Computed properties of LaY2Ag6Al6 (Fmmm)

This crystal was derived from YAu2Al2 (I4/mmm) by replacing Au by Ag, then replacing 33.3% of the Y by La in an ordered pattern.

Structure relaxed by r2SCAN in our DFT code. Relaxed separately: the hybrid HSE06 (our DFT code), PBEsol (our DFT code) and the machine-learned potential PET-OMat-S.

Computing times, on virtual CPUs of a shared AMD EPYC server
Method | k-points | One run
r2SCAN (our DFT code) | 6×6×6 | 2.7 min on 1 CPU
r2SCAN (VASP) | 6×6×6 | not given
PBEsol (our DFT code) | 6×6×6 | 2.3 min on 1 CPU
r2SCAN+D3(BJ)-ATM (our DFT code) | 6×6×6 | 2.3 min on 4 CPUs
TM (VASP) | 6×6×6 | not given
HSE06 (our DFT code) | 6×6×6 | 91 s on 16 CPUs
PET-OMat-S | n/a | under 1 s on 1 CPU
One run is the wall time to compute the 15-atom cell from scratch, at fixed geometry with those k-points, plus any analysis of its bands, orbitals and charges, which differs between methods.

HSE06 tends to make a metal's bands too wide and its moments too large, so a GGA is often nearer to measurement. The density of states is a broadened average over interpolated bands, and can be 20% or more from the value at the Fermi level itself.

The crystal is orthorhombic (Fmmm). Its primitive cell in POSCAR format:
LaY2Ag6Al6
1.0
-4.2526 -4.2526 0
2.1263 2.1263 5.687
-8.48 4.2274 0
Al La Y Ag
6 1 2 6
Direct
0.5855 0.5 0.829
0.9145 0.5 0.171
0.25 0.5 0.5
0.0855 0.5 0.829
0.4145 0.5 0.171
0.75 0.5 0.5
0 0 0
0.3322 0 0.3356
0.6678 0 0.6644
0.3802 0.7604 0
0.7138 0.7653 0.3378
0.0515 0.7653 0.6622
0.2862 0.2347 0.6622
0.6198 0.2396 0
0.9485 0.2347 0.3378

Method | Formation energy (eV/atom) | Volume per atom (Å³) | Bulk modulus (GPa) | Density of states within 0.4 eV of E_F (states/eV per atom)
r2SCAN | −0.333 | 20.49 | n/a | 0.48
HSE06 | −0.331 | 20.69 | n/a | 0.42
PBEsol | −0.339 | 20.04 | n/a | 0.52
PET-OMat-S | −0.319 | 20.80 | 80 | n/a

It has no band gap in r2SCAN. It has none in HSE06 either.

At 0 K, PET-OMat-S finds no imaginary vibration in a supercell of 60 atoms.